Crystal record: InGaAl10N10As2 (P1)

This crystal was modelled from GaAl5N5As (Cm; itself made from AlN by substitution) by replacing 50% of the Ga by In in an ordered pattern.

We optimised the atoms and lattice with plane-wave r2SCAN in VASP. For comparison we relaxed it with PBEsol (VASP) and the machine-learned potential PET-OMat-S.

Computing times, on virtual CPUs of a shared Intel Xeon server
Method | k-points | One run
r2SCAN (VASP) | 5×5×4 | 3.1 min on 12 CPUs
PBEsol (VASP) | 5×5×4 | 3 min on 6 CPUs
TM (VASP) | 5×5×4 | 4.4 min on 8 CPUs
HSE06 (VASP) | 6×6×4 | 2.1 h on 16 CPUs
PET-OMat-S | n/a | under 1 s on 1 CPU
One run is the wall time to compute the 24-atom cell from scratch, at fixed geometry with those k-points, plus any analysis of its bands, orbitals and charges, which differs between methods. HSE06 (VASP) takes its exact exchange from every second k-point along each axis.

The density of states is a broadened average over interpolated bands, and can be 20% or more from the value at the Fermi level itself.

Triclinic, P1 (No. 1), with a = 6.179 Å, b = 6.588 Å, c = 8.605 Å, α = 67.5°, β = 69.4°, γ = 74.5°
N (0.707, 0.959, 0.203), (0.702, 0.486, 0.204), (0.154, 0.075, 0.272), (0.139, 0.584, 0.264), (0.017, 0.833, 0.823), (0.029, 0.342, 0.803), (0.370, 0.155, 0.504), (0.368, 0.654, 0.509), (0.814, 0.768, 0.559), (0.816, 0.265, 0.559)
Al (0.451, 0.076, 0.113), (0.444, 0.587, 0.112), (0.560, 0.884, 0.450), (0.560, 0.386, 0.452), (0.795, 0.954, 0.693), (0.796, 0.458, 0.687), (0.116, 0.276, 0.391), (0.114, 0.774, 0.393), (0.182, 0.080, 0.745), (0.185, 0.582, 0.749)
In (0.922, 0.223, 0.095)
Ga (0.904, 0.717, 0.113)
As (0.444, 0.934, 0.911), (0.453, 0.428, 0.916)

At 0 K, PET-OMat-S finds no imaginary vibration at the zone centre.

Method | Formation energy (eV/atom) | Volume per atom (Å³) | Bulk modulus (GPa) | Density of states within 0.4 eV of E_F (states/eV per atom)
r2SCAN | −1.089 | 12.48 | n/a | 0.03
PBEsol | −0.948 | 12.53 | n/a | 0.06
PET-OMat-S | −0.914 | 12.79 | 136 | n/a

It has no band gap in r2SCAN.